Magnetic moments of EuSrGd4O8 (Pmc21)

The starting structure is that of BaSrGd4O8 (Pmc21), with Sr replaced by Eu, and Ba replaced by Sr.

VASP relaxed the atoms and the lattice in PBE+U, with PBE PAW potentials (O, Sr_sv, Eu, Gd), a 520 eV cutoff, Gaussian smearing of 0.05 eV, U = 6 eV on Eu f, U = 6 eV on Gd f and 7×2×2 k-points along the computed cell's own vectors. The spins are collinear and spin–orbit coupling is left out, so no moment has an orbital part. An atom's moment is the part within a sphere round it, so the atoms' moments needn't add up to the cell's. In a test, a search of spin orders like the one below ended with antiparallel spins for three in four known antiferromagnets, and with parallel ones for seven in eight ferromagnets.

Computing times, on virtual CPUs of a shared Intel Xeon server
Method | k-points | Work | Runs | Total CPU time
PBE+U (VASP) | 7×2×2 | 1 cell of 28 atoms, relaxed | 5 | 32 h
A total includes any relaxation, mostly from another method's geometry, and further runs for band edges, spin states, other properties or references, whose cells and meshes can differ.

The PBE+U formation energy is against the pure elements, each relaxed by the same method. It includes the fitted corrections of Wang et al. (2021) that the Materials Project uses: −0.687 eV for each O. In a test on known compounds, such values lay typically 0.05 eV per atom from measured enthalpies, and over 0.18 in one case of ten. It doesn't show whether the crystal is stable against other compounds.

The crystal is orthorhombic (Pmc21). Its 28-atom cell in extended XYZ format, in Å:
28
Lattice="3.4912 0 0 0 12.1688 0 0 0 10.2532" pbc="T T T"
O 1.746 0.872 2.946
O 1.746 11.297 8.073
O 0 5.225 7.308
O 0 6.944 2.181
O 1.746 9.368 3.802
O 1.746 2.8 8.929
O 0 8.883 6.439
O 0 3.286 1.312
O 1.746 10.09 0.774
O 1.746 2.079 5.9
O 0 8.174 9.493
O 0 3.995 4.367
O 1.746 5.669 10.133
O 1.746 6.5 5.006
O 0 0.425 0.108
O 0 11.744 5.234
Sr 1.746 7.326 7.664
Sr 1.746 4.843 2.538
Eu 0 10.923 2.592
Eu 0 1.246 7.718
Gd 1.746 7.765 0.818
Gd 1.746 4.404 5.945
Gd 0 10.495 9.443
Gd 0 1.674 4.316
Gd 1.746 1.68 0.78
Gd 1.746 10.489 5.907
Gd 0 4.405 9.472
Gd 0 7.763 4.345

Spin moments in μB, in the same order of atoms:
PBE+U: −0.04 −0.04 −0.03 −0.03 −0.04 −0.04 −0.02 −0.02 −0.05 −0.05 −0.03 −0.03 −0.03 −0.03 −0.04 −0.04 0.00 0.00 6.73 6.73 6.84 6.84 6.84 6.84 6.84 6.84 6.84 6.84

Property | Method and value
Net spin moment of the 28-atom cell | PBE+U gives 70.00 μB
Formation energy | PBE+U gives −3.625 eV/atom
Volume | PBE+U gives 15.56 Å³ per atom

In PBE+U the state given has parallel spins, and a gap at the computed k-points. Its spins started with sizes of 7 μB on Eu and 7 μB on Gd. The crystal was first relaxed from a start with parallel spins, and two other patterns of signs were then tried at that geometry. The first state is the one given. The nearest other had antiparallel spins that don't cancel, with a net moment of 56.00 μB for this cell, and lay within 1 meV per atom of Eu or Gd of it, above or below. So small a difference leaves the true order open. The relaxation kept the symmetry of the atoms and their starting spins. Any distortions of under 0.02 Å were then averaged out.